Relaxed structures: La2CoPdC

In La2CoPdC, a fraction x of the Pd atoms was replaced by Au. Every composition used one cell of 10 atoms with 2 of these sites, and the atoms and the lattice relaxed.

La2CoPdC (P4/mmm), relaxed in r2SCAN (our DFT code):
{"group": "P4/mmm", "cell": {"a": 5.317, "c": 3.598}, "sites": [["C", "1b", 0, 0, 0.5], ["Co", "1a", 0, 0, 0], ["La", "2e", 0, 0.5, 0.5], ["Pd", "1c", 0.5, 0.5, 0]]}

La2CoPdC (P4/mmm), relaxed in PBEsol (our DFT code):
{"group": "P4/mmm", "cell": {"a": 5.238, "c": 3.583}, "sites": [["C", "1b", 0, 0, 0.5], ["Co", "1a", 0, 0, 0], ["La", "2e", 0, 0.5, 0.5], ["Pd", "1c", 0.5, 0.5, 0]]}

La2CoPdC (P4/mmm), relaxed in mBEEF (VASP):
{"group": "P4/mmm", "cell": {"a": 5.285, "c": 3.589}, "sites": [["C", "1b", 0, 0, 0.5], ["Co", "1a", 0, 0, 0], ["La", "2e", 0, 0.5, 0.5], ["Pd", "1c", 0.5, 0.5, 0]]}

La2CoPdC (P4/mmm), relaxed in HSE06 (our DFT code):
{"group": "P4/mmm", "cell": {"a": 5.307, "c": 3.592}, "sites": [["C", "1b", 0, 0, 0.5], ["Co", "1a", 0, 0, 0], ["La", "2e", 0, 0.5, 0.5], ["Pd", "1c", 0.5, 0.5, 0]]}

La4Co2PdAuC2 (I4/mmm), relaxed in PBEsol (our DFT code):
{"group": "I4/mmm", "cell": {"a": 7.451, "c": 7.192}, "sites": [["Au", "2a", 0, 0, 0], ["C", "4d", 0, 0.5, 0.25], ["Co", "4c", 0, 0.5, 0], ["La", "8f", 0.25, 0.25, 0.25], ["Pd", "2b", 0, 0, 0.5]]}

La4Co2PdAuC2 (I4/mmm), relaxed in mBEEF (VASP):
{"group": "I4/mmm", "cell": {"a": 7.509, "c": 7.206}, "sites": [["Au", "2a", 0, 0, 0], ["C", "4d", 0, 0.5, 0.25], ["Co", "4c", 0, 0.5, 0], ["La", "8f", 0.25, 0.25, 0.25], ["Pd", "2b", 0, 0, 0.5]]}

La4Co2PdAuC2 (I4/mmm), relaxed in HSE06 (our DFT code):
{"group": "I4/mmm", "cell": {"a": 7.551, "c": 7.204}, "sites": [["Au", "2a", 0, 0, 0], ["C", "4d", 0, 0.5, 0.25], ["Co", "4c", 0, 0.5, 0], ["La", "8f", 0.25, 0.25, 0.25], ["Pd", "2b", 0, 0, 0.5]]}

La2CoAuC (P4/mmm), relaxed in PBEsol (our DFT code):
{"group": "P4/mmm", "cell": {"a": 5.292, "c": 3.614}, "sites": [["Au", "1c", 0.5, 0.5, 0], ["C", "1b", 0, 0, 0.5], ["Co", "1a", 0, 0, 0], ["La", "2e", 0, 0.5, 0.5]]}

La2CoAuC (P4/mmm), relaxed in mBEEF (VASP):
{"group": "P4/mmm", "cell": {"a": 5.332, "c": 3.619}, "sites": [["Au", "1c", 0.5, 0.5, 0], ["C", "1b", 0, 0, 0.5], ["Co", "1a", 0, 0, 0], ["La", "2e", 0, 0.5, 0.5]]}

La2CoAuC (P4/mmm), relaxed in HSE06 (our DFT code):
{"group": "P4/mmm", "cell": {"a": 5.365, "c": 3.619}, "sites": [["Au", "1c", 0.5, 0.5, 0], ["C", "1b", 0, 0, 0.5], ["Co", "1a", 0, 0, 0], ["La", "2e", 0, 0.5, 0.5]]}
